Relaxed structures: CaEu2Al6Ge6

Biaxial strain was applied to CaEu2Al6Ge6 in the (0001) plane. Positive strain is tensile. The atoms and the rest of the lattice relaxed, so that the only stress is the imposed one.

CaEu2Al6Ge6 (P-31m), -1.5% biaxial strain in the (0001) plane, spin-polarized, relaxed in PBEsol (VASP):
{"group": "P-31m", "cell": {"a": 7.16, "c": 7.055}, "sites": [["Al", "6k", 0, 0.3338, 0.6298], ["Ca", "1a", 0, 0, 0], ["Eu", "2c", "1/3", "2/3", 0], ["Ge", "6k", 0, 0.3324, 0.2588]]}

CaEu2Al6Ge6 (P-31m), -3% biaxial strain in the (0001) plane, spin-polarized, relaxed in PBEsol (VASP):
{"group": "P-31m", "cell": {"a": 7.051, "c": 7.13}, "sites": [["Al", "6k", 0, 0.3339, 0.6268], ["Ca", "1a", 0, 0, 0], ["Eu", "2c", "1/3", "2/3", 0], ["Ge", "6k", 0, 0.3322, 0.2589]]}

CaEu2Al6Ge6 (P-31m), -4.5% biaxial strain in the (0001) plane, spin-polarized, relaxed in PBEsol (VASP):
{"group": "P-31m", "cell": {"a": 6.942, "c": 7.205}, "sites": [["Al", "6k", 0, 0.3339, 0.6237], ["Ca", "1a", 0, 0, 0], ["Eu", "2c", "1/3", "2/3", 0], ["Ge", "6k", 0, 0.3321, 0.259]]}

CaEu2Al6Ge6 (P-31m), -4.5% biaxial strain in the (0001) plane, other dimensions held, spin-polarized, relaxed in PBEsol (VASP):
{"group": "P-31m", "cell": {"a": 6.942, "c": 6.98}, "sites": [["Al", "6k", 0, 0.3341, 0.6268], ["Ca", "1a", 0, 0, 0], ["Eu", "2c", "1/3", "2/3", 0], ["Ge", "6k", 0, 0.3319, 0.2558]]}
